Computed properties of WMo3S6Se2 (Imm2)

The starting structure is that of MoS2 (P6_3/mmc), with 1/4 of the S replaced by Se and 1/4 of the Mo replaced by W in one ordered arrangement.

Method
VASP relaxed the cell in r2SCAN+D3(BJ), with PBE PAW potentials (S, Se, Mo_sv, W_sv), a 450 eV cutoff, Gaussian smearing of 0.02 eV. That geometry also served for the hybrid HSE06 (VASP). A copy was also relaxed with the machine-learned potential SevenNet-0+D3(BJ).

Computing times, on virtual CPUs of a shared Intel Xeon server
Method | k-points | One run
r2SCAN+D3(BJ) (VASP) | 8×8×8 | 3.9 min on 8 CPUs
r2SCAN+SOC (VASP) | 8×8×8 | 26 min on 16 CPUs
HSE06 (VASP) | 4×4×4 | 20 min on 16 CPUs
SevenNet-0+D3(BJ) | n/a | under 1 s on 1 CPU
One run is the wall time to compute the 12-atom cell from scratch, at fixed geometry with those k-points, plus any analysis of its bands, orbitals and charges, which differs between methods.

Spin-orbit coupling is left out of the properties listed below, though the crystal holds W. The formation energy's elemental references include the S8 molecule.

Structure
The crystal is orthorhombic (Imm2). Its primitive cell in fractional coordinates:
a, b, c = 3.204, 5.543, 12.941 Å; α, β, γ = 77.63°, 97.11°, 90°
S 0.1885 0.4777 0.3769
S 0.062 0.271 0.124
S 0.3116 0.3559 0.6231
S 0.938 0.395 0.876
S 0.6884 0.979 0.3769
S 0.8115 0.8546 0.6231
Se 0.5672 0.7665 0.1345
Se 0.4328 0.901 0.8655
Mo 0.2501 0.0833 0.5002
Mo 0.5 0.1727 0
Mo 0.7499 0.5835 0.4998
W 0 0.6597 0

Properties
Method | Band gap (eV) | Formation energy (eV/atom) | Volume per atom (Å³) | Bulk modulus (GPa)
r2SCAN+D3(BJ) | 0.80 | −0.948 | 18.55 | n/a
HSE06 | 1.17 | n/a | n/a | n/a
SevenNet-0+D3(BJ) | n/a | −0.948 | 17.86 | 58

In r2SCAN+D3(BJ) the gap is indirect; the conduction edge is mainly Mo d.

Stability
At 0 K, SevenNet-0+D3(BJ) finds no imaginary vibration in a supercell of 24 atoms.